Relaxed structures: CdHg2Zn3S6

In CdHg2Zn3S6, one Zn atom in 12 (site 1 of 3) was replaced by Ga, In or Bi. All runs used one cell of 48 atoms, in which the atoms and the lattice relaxed.

CdHg2Zn3S6 (P3m1), relaxed in r2SCAN+SOC:
{"group": "P3m1", "cell": {"a": 3.967, "c": 19.776}, "sites": [["Cd", "1a", 0, 0, 0.3356], ["Hg", "1b", "1/3", "2/3", 0.8208], ["Hg", "1c", "2/3", "1/3", 0.0016], ["S", "1a", 0, 0, 0.2078], ["S", "1a", 0, 0, 0.5401], ["S", "1b", "1/3", "2/3", 0.0549], ["S", "1b", "1/3", "2/3", 0.6935], ["S", "1c", "2/3", "1/3", 0.3867], ["S", "1c", "2/3", "1/3", 0.8749], ["Zn", "1a", 0, 0, 0.6579], ["Zn", "1b", "1/3", "2/3", 0.172], ["Zn", "1c", "2/3", "1/3", 0.5041]]}

CdHg2Zn3S6 (P3m1), relaxed in HSE06:
{"group": "P3m1", "cell": {"a": 3.994, "c": 19.799}, "sites": [["Cd", "1a", 0, 0, 0.3359], ["Hg", "1b", "1/3", "2/3", 0.0022], ["Hg", "1c", "2/3", "1/3", 0.8222], ["S", "1a", 0, 0, 0.2078], ["S", "1a", 0, 0, 0.5399], ["S", "1b", "1/3", "2/3", 0.3855], ["S", "1b", "1/3", "2/3", 0.8747], ["S", "1c", "2/3", "1/3", 0.0538], ["S", "1c", "2/3", "1/3", 0.6943], ["Zn", "1a", 0, 0, 0.6584], ["Zn", "1b", "1/3", "2/3", 0.5037], ["Zn", "1c", "2/3", "1/3", 0.1718]]}

Ga substituting for Zn (site 1 of 3) in CdHg2Zn3S6 (P3m1), 1 in 12, relaxed in r2SCAN:
{"group": "P3m1", "cell": {"a": 7.945, "c": 19.937}, "sites": [["Cd", "1c", "2/3", "1/3", 0.337], ["Cd", "3d", 0.1661, 0.3323, 0.338], ["Ga", "1a", 0, 0, 0.1726], ["Hg", "1a", 0, 0, 0.8183], ["Hg", "1b", "1/3", "2/3", 0.9977], ["Hg", "3d", 0.3393, 0.1697, 0.0003], ["Hg", "3d", 0.5013, 0.0026, 0.8197], ["S", "1a", 0, 0, 0.0589], ["S", "1a", 0, 0, 0.6911], ["S", "1b", "1/3", "2/3", 0.3867], ["S", "1b", "1/3", "2/3", 0.8734], ["S", "1c", "2/3", "1/3", 0.2098], ["S", "1c", "2/3", "1/3", 0.5395], ["S", "3d", 0.0028, 0.5014, 0.0568], ["S", "3d", 0.1661, 0.3321, 0.2096], ["S", "3d", 0.1668, 0.3336, 0.5393], ["S", "3d", 0.3314, 0.1657, 0.8752], ["S", "3d", 0.334, 0.167, 0.3874], ["S", "3d", 0.5001, 0.0002, 0.6918], ["Zn", "1b", "1/3", "2/3", 0.5043], ["Zn", "1c", "2/3", "1/3", 0.6571], ["Zn", "3d", 0.167, 0.3341, 0.657], ["Zn", "3d", 0.3334, 0.1667, 0.5048], ["Zn", "3d", 0.5023, 0.0047, 0.1713]]}

Ga substituting for Zn (site 1 of 3) in CdHg2Zn3S6 (P3m1), 1 in 12, relaxed in PBEsol:
{"group": "P3m1", "cell": {"a": 7.898, "c": 19.728}, "sites": [["Cd", "1c", "2/3", "1/3", 0.3368], ["Cd", "3d", 0.1663, 0.3326, 0.3378], ["Ga", "1a", 0, 0, 0.1727], ["Hg", "1a", 0, 0, 0.8192], ["Hg", "1b", "1/3", "2/3", 0.9983], ["Hg", "3d", 0.3386, 0.1693, 0.0006], ["Hg", "3d", 0.5011, 0.0021, 0.8202], ["S", "1a", 0, 0, 0.057], ["S", "1a", 0, 0, 0.6919], ["S", "1b", "1/3", "2/3", 0.3865], ["S", "1b", "1/3", "2/3", 0.8734], ["S", "1c", "2/3", "1/3", 0.2092], ["S", "1c", "2/3", "1/3", 0.5395], ["S", "3d", 0.0025, 0.5013, 0.0558], ["S", "3d", 0.1667, 0.3335, 0.5394], ["S", "3d", 0.1673, 0.3347, 0.2092], ["S", "3d", 0.3318, 0.1659, 0.8749], ["S", "3d", 0.3339, 0.167, 0.3869], ["S", "3d", 0.5001, 0.0001, 0.6924], ["Zn", "1b", "1/3", "2/3", 0.5046], ["Zn", "1c", "2/3", "1/3", 0.6577], ["Zn", "3d", 0.1669, 0.3338, 0.6577], ["Zn", "3d", 0.3334, 0.1667, 0.5048], ["Zn", "3d", 0.5021, 0.0042, 0.1714]]}

Ga substituting for Zn (site 1 of 3) in CdHg2Zn3S6 (P3m1), 1 in 12, relaxed in r2SCAN+SOC:
{"group": "P3m1", "cell": {"a": 7.94, "c": 19.887}, "sites": [["Cd", "1c", "2/3", "1/3", 0.3368], ["Cd", "3d", 0.1662, 0.3324, 0.3378], ["Ga", "1a", 0, 0, 0.1721], ["Hg", "1a", 0, 0, 0.819], ["Hg", "1b", "1/3", "2/3", 0.9978], ["Hg", "3d", 0.339, 0.1695, 0.0001], ["Hg", "3d", 0.5011, 0.0022, 0.8202], ["S", "1a", 0, 0, 0.0578], ["S", "1a", 0, 0, 0.6919], ["S", "1b", "1/3", "2/3", 0.3867], ["S", "1b", "1/3", "2/3", 0.8735], ["S", "1c", "2/3", "1/3", 0.2093], ["S", "1c", "2/3", "1/3", 0.5398], ["S", "3d", 0.0025, 0.5013, 0.0558], ["S", "3d", 0.1663, 0.3325, 0.209], ["S", "3d", 0.1668, 0.3335, 0.5397], ["S", "3d", 0.3317, 0.1658, 0.875], ["S", "3d", 0.334, 0.167, 0.3873], ["S", "3d", 0.5001, 0.0001, 0.6926], ["Zn", "1b", "1/3", "2/3", 0.5046], ["Zn", "1c", "2/3", "1/3", 0.6577], ["Zn", "3d", 0.167, 0.334, 0.6577], ["Zn", "3d", 0.3334, 0.1667, 0.505], ["Zn", "3d", 0.5023, 0.0046, 0.1707]]}

Ga substituting for Zn (site 1 of 3) in CdHg2Zn3S6 (P3m1), 1 in 12, relaxed in HSE06:
{"group": "P3m1", "cell": {"a": 7.997, "c": 19.899}, "sites": [["Cd", "1c", "2/3", "1/3", 0.3373], ["Cd", "3d", 0.1659, 0.3319, 0.3381], ["Ga", "1a", 0, 0, 0.1717], ["Hg", "1a", 0, 0, 0.8206], ["Hg", "1b", "1/3", "2/3", 0.9984], ["Hg", "3d", 0.3386, 0.1693, 0.0006], ["Hg", "3d", 0.501, 0.0021, 0.8217], ["S", "1a", 0, 0, 0.0573], ["S", "1a", 0, 0, 0.6928], ["S", "1b", "1/3", "2/3", 0.3851], ["S", "1b", "1/3", "2/3", 0.8733], ["S", "1c", "2/3", "1/3", 0.2094], ["S", "1c", "2/3", "1/3", 0.5396], ["S", "3d", 0.0025, 0.5012, 0.0546], ["S", "3d", 0.1646, 0.3291, 0.2088], ["S", "3d", 0.1668, 0.3336, 0.5393], ["S", "3d", 0.3319, 0.1659, 0.8748], ["S", "3d", 0.334, 0.167, 0.3862], ["S", "3d", 0.5, 0.0001, 0.6933], ["Zn", "1b", "1/3", "2/3", 0.504], ["Zn", "1c", "2/3", "1/3", 0.6583], ["Zn", "3d", 0.167, 0.334, 0.6582], ["Zn", "3d", 0.3334, 0.1667, 0.5048], ["Zn", "3d", 0.5028, 0.0056, 0.1703]]}

In substituting for Zn (site 1 of 3) in CdHg2Zn3S6 (P3m1), 1 in 12, relaxed in r2SCAN:
{"group": "P3m1", "cell": {"a": 7.977, "c": 19.978}, "sites": [["Cd", "1c", "2/3", "1/3", 0.3371], ["Cd", "3d", 0.1673, 0.3347, 0.3405], ["Hg", "1a", 0, 0, 0.8202], ["Hg", "1b", "1/3", "2/3", 0.9996], ["Hg", "3d", 0.0017, 0.5009, 0.8185], ["Hg", "3d", 0.3459, 0.1729, 0.9977], ["In", "1a", 0, 0, 0.171], ["S", "1a", 0, 0, 0.048], ["S", "1a", 0, 0, 0.6921], ["S", "1b", "1/3", "2/3", 0.3898], ["S", "1b", "1/3", "2/3", 0.8745], ["S", "1c", "2/3", "1/3", 0.2099], ["S", "1c", "2/3", "1/3", 0.5396], ["S", "3d", 0.0002, 0.5001, 0.6911], ["S", "3d", 0.001, 0.5005, 0.0569], ["S", "3d", 0.1663, 0.3326, 0.5398], ["S", "3d", 0.1749, 0.3498, 0.2124], ["S", "3d", 0.3347, 0.1673, 0.3878], ["S", "3d", 0.335, 0.1675, 0.873], ["Zn", "1b", "1/3", "2/3", 0.5066], ["Zn", "1c", "2/3", "1/3", 0.6572], ["Zn", "3d", 0.1662, 0.3323, 0.6573], ["Zn", "3d", 0.3337, 0.1669, 0.5051], ["Zn", "3d", 0.5022, 0.0044, 0.1715]]}

In substituting for Zn (site 1 of 3) in CdHg2Zn3S6 (P3m1), 1 in 12, relaxed in PBEsol:
{"group": "P3m1", "cell": {"a": 7.928, "c": 19.773}, "sites": [["Cd", "1c", "2/3", "1/3", 0.3368], ["Cd", "3d", 0.1675, 0.3349, 0.3403], ["Hg", "1a", 0, 0, 0.821], ["Hg", "1b", "1/3", "2/3", 0.9996], ["Hg", "3d", 0.0014, 0.5007, 0.819], ["Hg", "3d", 0.3448, 0.1724, 0.9981], ["In", "1a", 0, 0, 0.1713], ["S", "1a", 0, 0, 0.0467], ["S", "1a", 0, 0, 0.6929], ["S", "1b", "1/3", "2/3", 0.3895], ["S", "1b", "1/3", "2/3", 0.8741], ["S", "1c", "2/3", "1/3", 0.2092], ["S", "1c", "2/3", "1/3", 0.5396], ["S", "3d", 0.0003, 0.5001, 0.6916], ["S", "3d", 0.0012, 0.5006, 0.0558], ["S", "3d", 0.1662, 0.3325, 0.5399], ["S", "3d", 0.176, 0.3519, 0.2121], ["S", "3d", 0.3347, 0.1673, 0.3873], ["S", "3d", 0.3351, 0.1675, 0.8728], ["Zn", "1b", "1/3", "2/3", 0.507], ["Zn", "1c", "2/3", "1/3", 0.6578], ["Zn", "3d", 0.1661, 0.3322, 0.6579], ["Zn", "3d", 0.3337, 0.1669, 0.5052], ["Zn", "3d", 0.5022, 0.0044, 0.1714]]}

In substituting for Zn (site 1 of 3) in CdHg2Zn3S6 (P3m1), 1 in 12, relaxed in r2SCAN+SOC:
{"group": "P3m1", "cell": {"a": 7.972, "c": 19.929}, "sites": [["Cd", "1c", "2/3", "1/3", 0.3368], ["Cd", "3d", 0.1674, 0.3348, 0.3403], ["Hg", "1a", 0, 0, 0.821], ["Hg", "1b", "1/3", "2/3", 0.9993], ["Hg", "3d", 0.0017, 0.5008, 0.8191], ["Hg", "3d", 0.3455, 0.1727, 0.9975], ["In", "1a", 0, 0, 0.1706], ["S", "1a", 0, 0, 0.0471], ["S", "1a", 0, 0, 0.6929], ["S", "1b", "1/3", "2/3", 0.3898], ["S", "1b", "1/3", "2/3", 0.8743], ["S", "1c", "2/3", "1/3", 0.2092], ["S", "1c", "2/3", "1/3", 0.54], ["S", "3d", 0.0002, 0.5001, 0.6918], ["S", "3d", 0.001, 0.5005, 0.0559], ["S", "3d", 0.1663, 0.3325, 0.5401], ["S", "3d", 0.1751, 0.3502, 0.2119], ["S", "3d", 0.3347, 0.1673, 0.3877], ["S", "3d", 0.3351, 0.1675, 0.8728], ["Zn", "1b", "1/3", "2/3", 0.5069], ["Zn", "1c", "2/3", "1/3", 0.6578], ["Zn", "3d", 0.1661, 0.3323, 0.6579], ["Zn", "3d", 0.3337, 0.1669, 0.5054], ["Zn", "3d", 0.5022, 0.0043, 0.1709]]}

In substituting for Zn (site 1 of 3) in CdHg2Zn3S6 (P3m1), 1 in 12, relaxed in HSE06:
{"group": "P3m1", "cell": {"a": 8.027, "c": 19.943}, "sites": [["Cd", "1c", "2/3", "1/3", 0.3371], ["Cd", "3d", 0.1671, 0.3343, 0.3406], ["Hg", "1a", 0, 0, 0.822], ["Hg", "1b", "1/3", "2/3", 0.9996], ["Hg", "3d", 0.001, 0.5005, 0.8206], ["Hg", "3d", 0.3438, 0.1719, 0.9983], ["In", "1a", 0, 0, 0.1707], ["S", "1a", 0, 0, 0.0476], ["S", "1a", 0, 0, 0.6935], ["S", "1b", "1/3", "2/3", 0.3881], ["S", "1b", "1/3", "2/3", 0.8738], ["S", "1c", "2/3", "1/3", 0.2092], ["S", "1c", "2/3", "1/3", 0.5397], ["S", "3d", 0.0002, 0.5001, 0.6927], ["S", "3d", 0.0011, 0.5006, 0.0546], ["S", "3d", 0.1664, 0.3327, 0.5398], ["S", "3d", 0.1733, 0.3467, 0.2115], ["S", "3d", 0.3345, 0.1673, 0.8728], ["S", "3d", 0.3347, 0.1674, 0.3865], ["Zn", "1b", "1/3", "2/3", 0.5063], ["Zn", "1c", "2/3", "1/3", 0.6584], ["Zn", "3d", 0.1663, 0.3325, 0.6584], ["Zn", "3d", 0.3338, 0.1669, 0.5051], ["Zn", "3d", 0.5024, 0.0049, 0.1704]]}

Bi substituting for Zn (site 1 of 3) in CdHg2Zn3S6 (P3m1), 1 in 12, relaxed in r2SCAN:
{"group": "P3m1", "cell": {"a": 8.01, "c": 20.042}, "sites": [["Bi", "1a", 0, 0, 0.1688], ["Cd", "1c", "2/3", "1/3", 0.3377], ["Cd", "3d", 0.1682, 0.3365, 0.3432], ["Hg", "1a", 0, 0, 0.8221], ["Hg", "1b", "1/3", "2/3", 0.9992], ["Hg", "3d", 0.0046, 0.5023, 0.817], ["Hg", "3d", 0.3559, 0.1779, 0.9954], ["S", "1a", 0, 0, 0.0397], ["S", "1a", 0, 0, 0.6926], ["S", "1b", "1/3", "2/3", 0.3923], ["S", "1b", "1/3", "2/3", 0.8741], ["S", "1c", "2/3", "1/3", 0.2105], ["S", "1c", "2/3", "1/3", 0.5392], ["S", "3d", 0.0002, 0.5001, 0.6897], ["S", "3d", 0.0012, 0.5006, 0.0578], ["S", "3d", 0.1658, 0.3317, 0.5399], ["S", "3d", 0.1845, 0.3691, 0.2158], ["S", "3d", 0.3351, 0.1676, 0.3881], ["S", "3d", 0.3378, 0.1689, 0.8713], ["Zn", "1b", "1/3", "2/3", 0.5087], ["Zn", "1c", "2/3", "1/3", 0.6568], ["Zn", "3d", 0.1655, 0.3309, 0.6573], ["Zn", "3d", 0.3339, 0.1669, 0.5056], ["Zn", "3d", 0.5026, 0.0051, 0.1718]]}

Bi substituting for Zn (site 1 of 3) in CdHg2Zn3S6 (P3m1), 1 in 12, relaxed in PBEsol:
{"group": "P3m1", "cell": {"a": 7.958, "c": 19.838}, "sites": [["Bi", "1a", 0, 0, 0.17], ["Cd", "1c", "2/3", "1/3", 0.3374], ["Cd", "3d", 0.1683, 0.3366, 0.3429], ["Hg", "1a", 0, 0, 0.8224], ["Hg", "1b", "1/3", "2/3", 0.9987], ["Hg", "3d", 0.0037, 0.5018, 0.8177], ["Hg", "3d", 0.3535, 0.1767, 0.996], ["S", "1a", 0, 0, 0.0394], ["S", "1a", 0, 0, 0.6934], ["S", "1b", "1/3", "2/3", 0.3921], ["S", "1b", "1/3", "2/3", 0.8733], ["S", "1c", "2/3", "1/3", 0.2099], ["S", "1c", "2/3", "1/3", 0.5392], ["S", "3d", 0.0002, 0.5001, 0.6903], ["S", "3d", 0.0018, 0.5009, 0.0564], ["S", "3d", 0.1658, 0.3316, 0.54], ["S", "3d", 0.1857, 0.3714, 0.2155], ["S", "3d", 0.3352, 0.1676, 0.3876], ["S", "3d", 0.3375, 0.1688, 0.8713], ["Zn", "1b", "1/3", "2/3", 0.5091], ["Zn", "1c", "2/3", "1/3", 0.6573], ["Zn", "3d", 0.1656, 0.3311, 0.658], ["Zn", "3d", 0.3338, 0.1669, 0.5057], ["Zn", "3d", 0.5029, 0.0058, 0.1712]]}

Bi substituting for Zn (site 1 of 3) in CdHg2Zn3S6 (P3m1), 1 in 12, relaxed in r2SCAN+SOC:
{"group": "P3m1", "cell": {"a": 7.989, "c": 19.986}, "sites": [["Bi", "1a", 0, 0, 0.1524], ["Cd", "1c", "2/3", "1/3", 0.337], ["Cd", "3d", 0.1686, 0.3371, 0.3426], ["Hg", "1a", 0, 0, 0.8295], ["Hg", "1b", "1/3", "2/3", 0], ["Hg", "3d", 0.0053, 0.5026, 0.8162], ["Hg", "3d", 0.3613, 0.1807, 0.9962], ["S", "1a", 0, 0, 0.0171], ["S", "1a", 0, 0, 0.6977], ["S", "1b", "1/3", "2/3", 0.394], ["S", "1b", "1/3", "2/3", 0.8745], ["S", "1c", "2/3", "1/3", 0.2095], ["S", "1c", "2/3", "1/3", 0.5409], ["S", "3d", 0.0011, 0.5006, 0.691], ["S", "3d", 0.0021, 0.5011, 0.0576], ["S", "3d", 0.1654, 0.3309, 0.5417], ["S", "3d", 0.1812, 0.3625, 0.2162], ["S", "3d", 0.3354, 0.1677, 0.3889], ["S", "3d", 0.3437, 0.1719, 0.8704], ["Zn", "1b", "1/3", "2/3", 0.5098], ["Zn", "1c", "2/3", "1/3", 0.6579], ["Zn", "3d", 0.0003, 0.5002, 0.1749], ["Zn", "3d", 0.1635, 0.3271, 0.6585], ["Zn", "3d", 0.334, 0.167, 0.5057]]}
